Relaxed structures: GeSb2Se2Te2

One point defect at a time was put into a sheet of GeSb2Se2Te2: Ge vacancy; Sb-on-Ge antisite; Se vacancy (next to 3 Sb). The perfect cell has 28 atoms. Its lattice was held, and the atoms relaxed.

A sheet of GeSb2Se2Te2, relaxed in rVV10:
28
Lattice="8.3516 0 0 -4.1758 7.2327 0 0 0 23.874" pbc="T T F"
Te 0 0 6.448
Te 4.176 0 6.448
Te -2.088 3.616 6.448
Te 2.088 3.616 6.448
Sb 0 2.411 8.252
Sb 4.176 2.411 8.252
Sb -2.088 6.027 8.252
Sb 2.088 6.027 8.252
Te 2.088 1.205 10.373
Te 6.264 1.205 10.373
Te 0 4.822 10.373
Te 4.176 4.822 10.373
Sb 0 0 12.474
Sb 4.176 0 12.474
Sb -2.088 3.616 12.474
Sb 2.088 3.616 12.474
Se 0 2.411 14.017
Se 4.176 2.411 14.017
Se -2.088 6.027 14.017
Se 2.088 6.027 14.017
Ge 2.088 1.205 16.245
Ge 6.264 1.205 16.245
Ge 0 4.822 16.245
Ge 4.176 4.822 16.245
Se 0 0 17.462
Se 4.176 0 17.462
Se -2.088 3.616 17.462
Se 2.088 3.616 17.462

A neutral Ge vacancy in a sheet of GeSb2Se2Te2, 28-atom cell, relaxed in rVV10:
27
Lattice="8.3516 0 0 -4.1758 7.2327 0 0 0 23.874" pbc="T T F"
Te 6.261 3.588 6.447
Te -0.006 7.219 6.43
Te 4.177 7.219 6.43
Te 2.085 3.592 6.454
Sb -2.09 6.004 8.223
Sb 2.085 5.999 8.215
Sb -0.017 2.396 8.274
Sb 4.187 2.396 8.274
Te -0.003 4.814 10.346
Te 4.174 4.814 10.346
Te 2.085 1.162 10.379
Te 6.261 1.186 10.376
Sb 2.085 3.59 12.433
Sb 6.261 3.576 12.436
Sb 0.035 -0.001 12.499
Sb 4.136 -0.001 12.499
Se 0.009 2.403 13.993
Se 4.162 2.403 13.993
Se 2.085 5.947 14.017
Se -2.09 6.04 14.009
Ge 0.252 4.832 16.203
Ge 3.919 4.832 16.203
Se -0.016 0.153 17.088
Se 4.187 0.153 17.088
Ge 6.261 1.179 17.248
Se 6.261 3.555 17.411
Se 2.085 3.733 17.426

A neutral Sb-on-Ge antisite in a sheet of GeSb2Se2Te2, 28-atom cell, relaxed in rVV10:
28
Lattice="8.3516 0 0 -4.1758 7.2327 0 0 0 23.874" pbc="T T F"
Te 0.049 0.028 6.41
Te 4.127 0.028 6.41
Te 2.088 3.56 6.41
Te -2.088 3.616 6.476
Sb 2.088 6.027 8.042
Sb -0.001 2.412 8.263
Sb 4.177 2.412 8.263
Sb -2.088 6.026 8.263
Te 2.088 1.205 10.421
Te 6.264 1.168 10.38
Te 0.032 4.84 10.38
Te 4.144 4.84 10.38
Sb -2.088 3.616 12.279
Sb 0.006 0.003 12.511
Sb 4.17 0.003 12.511
Sb 2.088 3.609 12.511
Se -0.02 2.422 14.025
Se 4.196 2.422 14.025
Se -2.088 6.004 14.025
Se 2.088 6.027 14.054
Ge 6.264 1.248 16.224
Ge -0.036 4.801 16.224
Ge 4.212 4.801 16.224
Sb 2.088 1.205 16.279
Se -2.088 3.616 17.486
Se 2.088 3.66 17.535
Se 0.038 7.211 17.535
Se 4.138 7.211 17.535

A neutral Se vacancy (next to 3 Sb) in a sheet of GeSb2Se2Te2, 28-atom cell, relaxed in rVV10:
27
Lattice="8.3516 0 0 -4.1758 7.2327 0 0 0 23.874" pbc="T T F"
Te 4.176 0 6.492
Te 0 0.067 6.45
Te -2.03 3.583 6.45
Te 2.03 3.583 6.45
Sb 4.176 2.456 8.201
Sb -2.127 6.005 8.201
Sb 2.127 6.005 8.201
Sb 0 2.411 8.417
Te 2.112 1.191 10.377
Te 6.239 1.191 10.377
Te 0 4.85 10.377
Te 4.176 4.822 10.564
Sb 0 0.101 12.454
Sb -2.001 3.566 12.454
Sb 2.001 3.566 12.454
Sb 4.176 0 12.616
Se 4.176 2.425 13.992
Se -2.1 6.02 13.992
Se 2.1 6.02 13.992
Ge 2.11 1.193 16.202
Ge 6.242 1.193 16.202
Ge 0 4.847 16.202
Ge 4.176 4.822 16.215
Se 0 0.004 17.418
Se -2.084 3.614 17.418
Se 2.084 3.614 17.418
Se 4.176 0 17.473
